Relaxed structures: TaNb3Mo2

Films of TaNb3Mo2 with (11-20) faces were cut to different thicknesses. Each has the bulk's composition, and bare surfaces. Indices refer to the conventional cell of the ordered crystal (P-3m1). On the cubic axes of the simpler crystal in which Nb, Mo and Ta aren't told apart, (11-20) is of the type {110}. The in-plane lattice was held at the bulk's, and all atoms relaxed.

The (11-20) surface of TaNb3Mo2 (P-3m1), 4.6 Å film, relaxed in PBEsol (GPAW):
12
Lattice="5.5318 0 0 0 7.9092 0 0 0 15.2832" pbc="T T F"
Ta 0.922 6.591 6.508
Nb 1.852 1.332 6.555
Nb 5.524 3.941 6.555
Nb 3.688 6.591 6.551
Mo 4.657 1.326 6.685
Mo 2.719 3.947 6.685
Mo 4.657 5.28 8.598
Mo 2.719 7.902 8.598
Nb 3.688 2.636 8.732
Nb 1.852 5.286 8.728
Nb 5.524 7.895 8.728
Ta 0.922 2.636 8.775

The (11-20) surface of TaNb3Mo2 (P-3m1), 6.8 Å film, relaxed in PBEsol (GPAW):
18
Lattice="5.5318 0 0 0 7.9092 0 0 0 17.5663" pbc="T T F"
Nb 1.891 1.33 6.533
Nb 5.485 3.942 6.533
Ta 0.922 6.591 6.481
Nb 3.688 6.591 6.534
Mo 4.634 1.287 6.593
Mo 2.742 3.986 6.593
Ta 0.922 2.636 8.783
Nb 3.688 2.636 8.783
Nb 1.859 5.278 8.783
Mo 4.632 5.278 8.783
Mo 2.743 7.904 8.783
Nb 5.517 7.904 8.783
Nb 1.891 1.33 11.034
Mo 4.634 1.287 10.973
Nb 5.485 3.942 11.034
Mo 2.742 3.986 10.973
Nb 3.688 6.591 11.032
Ta 0.922 6.591 11.086

The (11-20) surface of TaNb3Mo2 (P-3m1), 9.1 Å film, relaxed in PBEsol (GPAW):
24
Lattice="5.5318 0 0 0 7.9092 0 0 0 19.8495" pbc="T T F"
Ta 0.922 6.591 6.498
Nb 3.688 6.591 6.55
Nb 1.897 1.321 6.562
Mo 4.63 1.305 6.634
Mo 2.745 3.968 6.634
Nb 5.479 3.952 6.562
Ta 0.922 2.636 8.771
Nb 3.688 2.636 8.792
Nb 1.866 5.279 8.768
Mo 4.631 5.279 8.762
Mo 2.745 7.903 8.762
Nb 5.51 7.903 8.768
Nb 1.866 1.324 11.082
Mo 4.631 1.325 11.087
Mo 2.745 3.948 11.087
Nb 5.51 3.948 11.082
Ta 0.922 6.591 11.078
Nb 3.688 6.591 11.057
Mo 2.745 0.013 13.215
Mo 4.63 5.259 13.215
Nb 3.688 2.636 13.3
Nb 1.897 5.275 13.288
Nb 5.479 7.907 13.288
Ta 0.922 2.636 13.352
